Relaxed structures: ZrMoSi4C6

One point defect at a time was put into ZrMoSi4C6: Si vacancy (site 2 of 4); C-on-Si antisite (site 3 of 4); Zr vacancy. The perfect cell has 48 atoms. Its lattice was held, and the atoms relaxed.

A neutral Si vacancy (site 2 of 4) in ZrMoSi4C6 (Pmm2), 48-atom cell, relaxed in r2SCAN:
{"group": "Fmm2", "cell": {"a": 6.366, "b": 12.636, "c": 27.89}, "sites": [["C", "8b", 0.25, 0.25, 0.0414], ["C", "8b", 0.25, 0.25, 0.1932], ["C", "8b", 0.25, 0.25, 0.3876], ["C", "8c", 0, 0.1231, 0.8003], ["C", "8c", 0, 0.1236, 0.464], ["C", "8c", 0, 0.1247, 0.1172], ["C", "8c", 0, 0.1249, 0.6171], ["C", "8c", 0, 0.1272, 0.2983], ["C", "8c", 0, 0.1379, 0.9681], ["C", "8d", 0.2212, 0, 0.3812], ["C", "8d", 0.2495, 0, 0.6933], ["C", "8d", 0.25, 0, 0.0407], ["Mo", "16e", 0.2486, 0.1237, 0.3411], ["Si", "4a", 0, 0, 0.0788], ["Si", "4a", 0, 0, 0.4262], ["Si", "4a", 0, 0, 0.5788], ["Si", "8c", 0, 0.2497, 0.079], ["Si", "8c", 0, 0.2499, 0.4259], ["Si", "16e", 0.2485, 0.1242, 0.0022], ["Si", "16e", 0.2498, 0.1249, 0.6559], ["Zr", "4a", 0, 0, 0.2448], ["Zr", "4a", 0, 0, 0.7451], ["Zr", "8c", 0, 0.2475, 0.745]]}

A neutral Si vacancy (site 2 of 4) in ZrMoSi4C6 (Pmm2), 48-atom cell, relaxed in PBEsol:
{"group": "Fmm2", "cell": {"a": 6.348, "b": 12.595, "c": 27.837}, "sites": [["C", "8b", 0.25, 0.25, 0.1128], ["C", "8b", 0.25, 0.25, 0.3063], ["C", "8b", 0.25, 0.25, 0.4588], ["C", "8c", 0, 0.123, 0.1999], ["C", "8c", 0, 0.1239, 0.5362], ["C", "8c", 0, 0.1248, 0.8827], ["C", "8c", 0, 0.125, 0.3828], ["C", "8c", 0, 0.1267, 0.7015], ["C", "8c", 0, 0.137, 0.0322], ["C", "8d", 0.2237, 0, 0.6186], ["C", "8d", 0.2497, 0, 0.3064], ["C", "8d", 0.2498, 0, 0.4592], ["Mo", "16e", 0.2488, 0.1238, 0.6592], ["Si", "4a", 0, 0, 0.4211], ["Si", "4a", 0, 0, 0.574], ["Si", "4a", 0, 0, 0.9211], ["Si", "8c", 0, 0.2497, 0.921], ["Si", "8c", 0, 0.2499, 0.0747], ["Si", "16e", 0.249, 0.1242, 0.9979], ["Si", "16e", 0.2499, 0.125, 0.3439], ["Zr", "4a", 0, 0, 0.2549], ["Zr", "4a", 0, 0, 0.755], ["Zr", "8c", 0, 0.2478, 0.2547]]}

A neutral C-on-Si antisite (site 3 of 4) in ZrMoSi4C6 (Pmm2), 48-atom cell, relaxed in r2SCAN:
{"group": "Fmm2", "cell": {"a": 6.366, "b": 12.636, "c": 27.89}, "sites": [["C", "4a", 0, 0, 0.2795], ["C", "8b", 0.25, 0.25, 0.0896], ["C", "8b", 0.25, 0.25, 0.2421], ["C", "8b", 0.25, 0.25, 0.4238], ["C", "8c", 0, 0.1051, 0.3127], ["C", "8c", 0, 0.1228, 0.6672], ["C", "8c", 0, 0.1248, 0.5124], ["C", "8c", 0, 0.1251, 0.166], ["C", "8c", 0, 0.1261, 0.0121], ["C", "8c", 0, 0.1308, 0.819], ["C", "8d", 0.2283, 0, 0.2451], ["C", "8d", 0.2464, 0, 0.9244], ["C", "8d", 0.25, 0, 0.5891], ["Mo", "4a", 0, 0, 0.4644], ["Mo", "4a", 0, 0, 0.9655], ["Mo", "8c", 0, 0.2479, 0.4646], ["Si", "4a", 0, 0, 0.1278], ["Si", "4a", 0, 0, 0.628], ["Si", "4a", 0, 0, 0.7831], ["Si", "8c", 0, 0.2434, 0.2806], ["Si", "8c", 0, 0.2493, 0.6285], ["Si", "16e", 0.2467, 0.1239, 0.2053], ["Si", "16e", 0.2495, 0.1252, 0.0502], ["Zr", "16e", 0.2432, 0.1241, 0.3688]]}

A neutral C-on-Si antisite (site 3 of 4) in ZrMoSi4C6 (Pmm2), 48-atom cell, relaxed in PBEsol:
{"group": "Fmm2", "cell": {"a": 6.348, "b": 12.595, "c": 27.837}, "sites": [["C", "4a", 0, 0, 0.2207], ["C", "8b", 0.25, 0.25, 0.0763], ["C", "8b", 0.25, 0.25, 0.2577], ["C", "8b", 0.25, 0.25, 0.4105], ["C", "8c", 0, 0.1039, 0.1874], ["C", "8c", 0, 0.1226, 0.8326], ["C", "8c", 0, 0.1246, 0.9881], ["C", "8c", 0, 0.1251, 0.334], ["C", "8c", 0, 0.1263, 0.4884], ["C", "8c", 0, 0.1311, 0.6805], ["C", "8d", 0.225, 0, 0.2543], ["C", "8d", 0.2461, 0, 0.5758], ["C", "8d", 0.25, 0, 0.4111], ["Mo", "4a", 0, 0, 0.0358], ["Mo", "4a", 0, 0, 0.5347], ["Mo", "8c", 0, 0.248, 0.0355], ["Si", "4a", 0, 0, 0.3723], ["Si", "4a", 0, 0, 0.7165], ["Si", "4a", 0, 0, 0.8721], ["Si", "8c", 0, 0.2429, 0.219], ["Si", "8c", 0, 0.2491, 0.8715], ["Si", "16e", 0.2466, 0.1237, 0.2945], ["Si", "16e", 0.2495, 0.1252, 0.4501], ["Zr", "16e", 0.2425, 0.1242, 0.1311]]}

A neutral Zr vacancy in ZrMoSi4C6 (Pmm2), 48-atom cell, relaxed in r2SCAN:
{"group": "Fmm2", "cell": {"a": 6.366, "b": 12.636, "c": 27.89}, "sites": [["C", "8b", 0.25, 0.25, 0.0405], ["C", "8b", 0.25, 0.25, 0.1936], ["C", "8b", 0.25, 0.25, 0.387], ["C", "8c", 0, 0.1096, 0.8107], ["C", "8c", 0, 0.1248, 0.617], ["C", "8c", 0, 0.1251, 0.9636], ["C", "8c", 0, 0.1254, 0.4645], ["C", "8c", 0, 0.1255, 0.1167], ["C", "8c", 0, 0.1489, 0.2916], ["C", "8d", 0.2426, 0, 0.1933], ["C", "8d", 0.245, 0, 0.3879], ["C", "8d", 0.2495, 0, 0.0404], ["Mo", "16e", 0.2342, 0.1251, 0.3397], ["Si", "4a", 0, 0, 0.0789], ["Si", "4a", 0, 0, 0.4264], ["Si", "4a", 0, 0, 0.579], ["Si", "4a", 0, 0, 0.9245], ["Si", "8c", 0, 0.2493, 0.4254], ["Si", "8c", 0, 0.2494, 0.579], ["Si", "16e", 0.2483, 0.1235, 0.156], ["Si", "16e", 0.2496, 0.1252, 0.0026], ["Zr", "4a", 0, 0, 0.2463], ["Zr", "8c", 0, 0.2049, 0.742]]}

A neutral Zr vacancy in ZrMoSi4C6 (Pmm2), 48-atom cell, relaxed in PBEsol:
{"group": "Fmm2", "cell": {"a": 6.348, "b": 12.595, "c": 27.837}, "sites": [["C", "8b", 0.25, 0.25, 0.1138], ["C", "8b", 0.25, 0.25, 0.3058], ["C", "8b", 0.25, 0.25, 0.4594], ["C", "8c", 0, 0.1059, 0.1895], ["C", "8c", 0, 0.1246, 0.3826], ["C", "8c", 0, 0.1252, 0.0368], ["C", "8c", 0, 0.1254, 0.8829], ["C", "8c", 0, 0.1255, 0.5358], ["C", "8c", 0, 0.1513, 0.7089], ["C", "8d", 0.2423, 0, 0.8057], ["C", "8d", 0.2451, 0, 0.6126], ["C", "8d", 0.2494, 0, 0.9596], ["Mo", "16e", 0.2331, 0.1248, 0.6608], ["Si", "4a", 0, 0, 0.0759], ["Si", "4a", 0, 0, 0.4209], ["Si", "4a", 0, 0, 0.574], ["Si", "4a", 0, 0, 0.921], ["Si", "8c", 0, 0.249, 0.5753], ["Si", "8c", 0, 0.2493, 0.4208], ["Si", "16e", 0.2485, 0.1237, 0.8435], ["Si", "16e", 0.2494, 0.1253, 0.9977], ["Zr", "4a", 0, 0, 0.7523], ["Zr", "8c", 0, 0.2036, 0.2575]]}
